Relaxed structures: Nb2CrRuN2

One point defect at a time was put into Nb2CrRuN2: N vacancy (next to 1 Cr and 5 Nb); Ru-on-Cr antisite. The perfect cell has 24 atoms. Its lattice was held, and the atoms relaxed.

A neutral N vacancy (next to 1 Cr and 5 Nb) in Nb2CrRuN2 (P4mm), 24-atom cell, spin-polarized, relaxed in r2SCAN:
{"group": "I4mm", "cell": {"a": 6.053, "c": 15.08}, "sites": [["Cr", "2a", 0, 0, 0.204], ["Cr", "2a", 0, 0, 0.697], ["Cr", "4b", 0, 0.5, 0.1972], ["N", "2a", 0, 0, 0.565], ["N", "4b", 0, 0.5, 0.064], ["N", "8c", 0.2496, 0.2496, 0.4347], ["Nb", "2a", 0, 0, 0.4186], ["Nb", "2a", 0, 0, 0.9312], ["Nb", "4b", 0, 0.5, 0.4161], ["Nb", "8c", 0.2485, 0.2485, 0.0838], ["Ru", "8c", 0.2456, 0.2456, 0.7971]]}

A neutral N vacancy (next to 1 Cr and 5 Nb) in Nb2CrRuN2 (P4mm), 24-atom cell, spin-polarized, relaxed in PBEsol:
{"group": "I4mm", "cell": {"a": 6.033, "c": 14.908}, "sites": [["Cr", "2a", 0, 0, 0.2007], ["Cr", "2a", 0, 0, 0.699], ["Cr", "4b", 0, 0.5, 0.1974], ["N", "2a", 0, 0, 0.5713], ["N", "4b", 0, 0.5, 0.0666], ["N", "8c", 0.2496, 0.2496, 0.9333], ["Nb", "2a", 0, 0, 0.4241], ["Nb", "2a", 0, 0, 0.9284], ["Nb", "4b", 0, 0.5, 0.4192], ["Nb", "8c", 0.2466, 0.2466, 0.0829], ["Ru", "8c", 0.249, 0.249, 0.7946]]}

A neutral Ru-on-Cr antisite in Nb2CrRuN2 (P4mm), 24-atom cell, relaxed in r2SCAN:
{"group": "I4mm", "cell": {"a": 6.053, "c": 15.08}, "sites": [["Cr", "2a", 0, 0, 0.6985], ["Cr", "4b", 0, 0.5, 0.1982], ["N", "2a", 0, 0, 0.0626], ["N", "2a", 0, 0, 0.5646], ["N", "4b", 0, 0.5, 0.066], ["N", "8c", 0.2491, 0.2491, 0.4354], ["Nb", "2a", 0, 0, 0.4153], ["Nb", "2a", 0, 0, 0.9191], ["Nb", "4b", 0, 0.5, 0.4188], ["Nb", "8c", 0.2484, 0.2484, 0.5861], ["Ru", "2a", 0, 0, 0.1951], ["Ru", "8c", 0.2396, 0.2396, 0.7982]]}

A neutral Ru-on-Cr antisite in Nb2CrRuN2 (P4mm), 24-atom cell, relaxed in PBEsol:
{"group": "I4mm", "cell": {"a": 6.033, "c": 14.908}, "sites": [["Cr", "2a", 0, 0, 0.6975], ["Cr", "4b", 0, 0.5, 0.1986], ["N", "2a", 0, 0, 0.0641], ["N", "2a", 0, 0, 0.5658], ["N", "4b", 0, 0.5, 0.0679], ["N", "8c", 0.2494, 0.2494, 0.4348], ["Nb", "2a", 0, 0, 0.4164], ["Nb", "2a", 0, 0, 0.9206], ["Nb", "4b", 0, 0.5, 0.4204], ["Nb", "8c", 0.2496, 0.2496, 0.5838], ["Ru", "2a", 0, 0, 0.1968], ["Ru", "8c", 0.2368, 0.2368, 0.7976]]}
